Tetragonal EuCo9Sn2 from first principles

The starting structure is that of EuCo9Si2 (I41/amd), with Si replaced by Sn.

VASP relaxed the atoms and the lattice in PBE+U, with PBE PAW potentials (Co, Sn_d, Eu), a 520 eV cutoff, Gaussian smearing of 0.1 eV, U = 6 eV on Eu f and 5×5×5 k-points along the computed cell's own vectors. The spins are collinear and spin–orbit coupling is left out, so no moment has an orbital part. An atom's moment is the part within a sphere round it, so the atoms' moments needn't add up to the cell's. In a test, such moments on V to Ni lay typically 0.2 to 0.4 μB from measured ordered moments.

Computing times, on virtual CPUs of a shared Intel Xeon server
Method | k-points | Work | Runs | Total CPU time
PBE+U (VASP) | 5×5×5 | 1 cell of 24 atoms, relaxed | 3 | 29 h
A total includes any relaxation, mostly from another method's geometry, and further runs for band edges, spin states, other properties or references, whose cells and meshes can differ.

The PBE+U formation energy is against the pure elements, each relaxed by the same method, and has no fitted corrections. In a test on known compounds, such values lay typically 0.05 eV per atom from measured enthalpies, and over 0.18 in one case of ten.

The crystal is tetragonal, I41/amd (No. 141, origin choice 1), with a = 10.113 Å, c = 6.758 Å. These and the sites are of the conventional cell, and the computed one has 24 atoms.

Element | Site | Position | Spin moment in PBE+U (μB)
Co | 4a | 0, 0, 0 | 0.84
Co | 32i | 0.2158, 0.1232, 0.2065 | 1.40
Sn | 8c | 0, 1/4, 0.1250 | −0.10
Eu | 4b | 0, 0, 1/2 | −6.70

Property | Method and value
Net spin moment of the 24-atom cell | PBE+U gives 8.83 μB
Formation energy | PBE+U gives 0.111 eV/atom
Volume | PBE+U gives 14.40 Å³ per atom

In PBE+U the state given has antiparallel spins that don't cancel, and no gap or one of under 0.1 eV. Its spins started with sizes of 2.5 μB on Co and 7 μB on Eu. The crystal was relaxed from a start with the spin of Eu opposed to those of the 3d metals. No other order was tried, so the true one is left open. The relaxation kept the symmetry of the atoms and their starting spins. Any distortions of under 0.02 Å were then averaged out.

As the formation energy is positive, the crystal is unstable against its elements in this method.